Relaxed structures: AgAlSe2

A uniaxial stress strained AgAlSe2 along [100]. Positive strain is tensile. The atoms and the rest of the lattice relaxed, so that the only stress is the imposed one.

AgAlSe2 (I-42d), -2% uniaxial strain along [100], relaxed in r2SCAN:
{"group": "I2_12_12_1", "cell": {"a": 5.883, "b": 6.042, "c": 11.04}, "sites": [["Ag", "4c", 0, 0.25, 0.623], ["Al", "4c", 0, 0.25, 0.126], ["Se", "4a", 0.2144, 0, 0.25], ["Se", "4b", 0.25, 0.4615, 0]]}

AgAlSe2 (I-42d), -2% uniaxial strain along [100], relaxed in PBEsol:
{"group": "I2_12_12_1", "cell": {"a": 5.788, "b": 5.95, "c": 11.134}, "sites": [["Ag", "4c", 0, 0.25, 0.6234], ["Al", "4c", 0, 0.25, 0.1259], ["Se", "4a", 0.2219, 0, 0.25], ["Se", "4b", 0.25, 0.469, 0]]}

AgAlSe2 (I-42d), -2% uniaxial strain along [100], relaxed in r2SCAN+D4:
{"group": "I2_12_12_1", "cell": {"a": 5.861, "b": 6.021, "c": 10.985}, "sites": [["Ag", "4c", 0, 0.25, 0.6229], ["Al", "4c", 0, 0.25, 0.1261], ["Se", "4a", 0.2151, 0, 0.25], ["Se", "4b", 0.25, 0.462, 0]]}

AgAlSe2 (I-42d), -1% uniaxial strain along [100], relaxed in r2SCAN:
{"group": "I2_12_12_1", "cell": {"a": 5.943, "b": 6.022, "c": 10.985}, "sites": [["Ag", "4c", 0, 0.25, 0.624], ["Al", "4c", 0, 0.25, 0.1255], ["Se", "4a", 0.2135, 0, 0.25], ["Se", "4b", 0.25, 0.462, 0]]}

AgAlSe2 (I-42d), -1% uniaxial strain along [100], relaxed in PBEsol:
{"group": "I2_12_12_1", "cell": {"a": 5.847, "b": 5.928, "c": 11.083}, "sites": [["Ag", "4c", 0, 0.25, 0.6243], ["Al", "4c", 0, 0.25, 0.1254], ["Se", "4a", 0.2209, 0, 0.25], ["Se", "4b", 0.25, 0.4696, 0]]}

AgAlSe2 (I-42d), -1% uniaxial strain along [100], relaxed in r2SCAN+D4:
{"group": "I2_12_12_1", "cell": {"a": 5.921, "b": 6.0, "c": 10.93}, "sites": [["Ag", "4c", 0, 0.25, 0.6239], ["Al", "4c", 0, 0.25, 0.1255], ["Se", "4a", 0.2141, 0, 0.25], ["Se", "4b", 0.25, 0.4626, 0]]}

AgAlSe2 (I-42d), +1% uniaxial strain along [100], relaxed in r2SCAN:
{"group": "I2_12_12_1", "cell": {"a": 5.984, "b": 6.063, "c": 10.874}, "sites": [["Ag", "4c", 0, 0.25, 0.624], ["Al", "4c", 0, 0.25, 0.1255], ["Se", "4a", 0.213, 0.5, 0.25], ["Se", "4b", 0.25, 0.0384, 0]]}

AgAlSe2 (I-42d), +1% uniaxial strain along [100], relaxed in PBEsol:
{"group": "I2_12_12_1", "cell": {"a": 5.885, "b": 5.965, "c": 10.979}, "sites": [["Ag", "4c", 0, 0.25, 0.6242], ["Al", "4c", 0, 0.25, 0.1255], ["Se", "4a", 0.2207, 0.5, 0.25], ["Se", "4b", 0.25, 0.0307, 0]]}

AgAlSe2 (I-42d), +1% uniaxial strain along [100], relaxed in r2SCAN+D4:
{"group": "I2_12_12_1", "cell": {"a": 5.962, "b": 6.041, "c": 10.816}, "sites": [["Ag", "4c", 0, 0.25, 0.6239], ["Al", "4c", 0, 0.25, 0.1256], ["Se", "4a", 0.2137, 0.5, 0.25], ["Se", "4b", 0.25, 0.0378, 0]]}

AgAlSe2 (I-42d), +2% uniaxial strain along [100], relaxed in r2SCAN:
{"group": "I2_12_12_1", "cell": {"a": 5.966, "b": 6.123, "c": 10.817}, "sites": [["Ag", "4c", 0, 0.25, 0.6229], ["Al", "4c", 0, 0.25, 0.1261], ["Se", "4a", 0.2135, 0.5, 0.25], ["Se", "4b", 0.25, 0.0394, 0]]}

AgAlSe2 (I-42d), +2% uniaxial strain along [100], relaxed in PBEsol:
{"group": "I2_12_12_1", "cell": {"a": 5.864, "b": 6.024, "c": 10.926}, "sites": [["Ag", "4c", 0, 0.25, 0.6233], ["Al", "4c", 0, 0.25, 0.126], ["Se", "4a", 0.2212, 0.5, 0.25], ["Se", "4b", 0.25, 0.0317, 0]]}

AgAlSe2 (I-42d), +2% uniaxial strain along [100], relaxed in r2SCAN+D4:
{"group": "I2_12_12_1", "cell": {"a": 5.945, "b": 6.101, "c": 10.758}, "sites": [["Ag", "4c", 0, 0.25, 0.6228], ["Al", "4c", 0, 0.25, 0.1261], ["Se", "4a", 0.2143, 0.5, 0.25], ["Se", "4b", 0.25, 0.0388, 0]]}

AgAlSe2 (I-42d), +2% uniaxial strain along [100], other dimensions held, relaxed in r2SCAN:
{"group": "I2_12_12_1", "cell": {"a": 6.003, "b": 6.123, "c": 10.931}, "sites": [["Ag", "4c", 0, 0.25, 0.6236], ["Al", "4c", 0, 0.25, 0.1257], ["Se", "4a", 0.2123, 0.5, 0.25], ["Se", "4b", 0.25, 0.0398, 0]]}

AgAlSe2 (I-42d), +2% uniaxial strain along [100], other dimensions held, relaxed in PBEsol:
{"group": "I2_12_12_1", "cell": {"a": 5.906, "b": 6.024, "c": 11.031}, "sites": [["Ag", "4c", 0, 0.25, 0.6239], ["Al", "4c", 0, 0.25, 0.1257], ["Se", "4a", 0.2203, 0.5, 0.25], ["Se", "4b", 0.25, 0.0317, 0]]}

AgAlSe2 (I-42d), +2% uniaxial strain along [100], other dimensions held, relaxed in r2SCAN+D4:
{"group": "I2_12_12_1", "cell": {"a": 5.981, "b": 6.101, "c": 10.873}, "sites": [["Ag", "4c", 0, 0.25, 0.6234], ["Al", "4c", 0, 0.25, 0.1258], ["Se", "4a", 0.2131, 0.5, 0.25], ["Se", "4b", 0.25, 0.0391, 0]]}
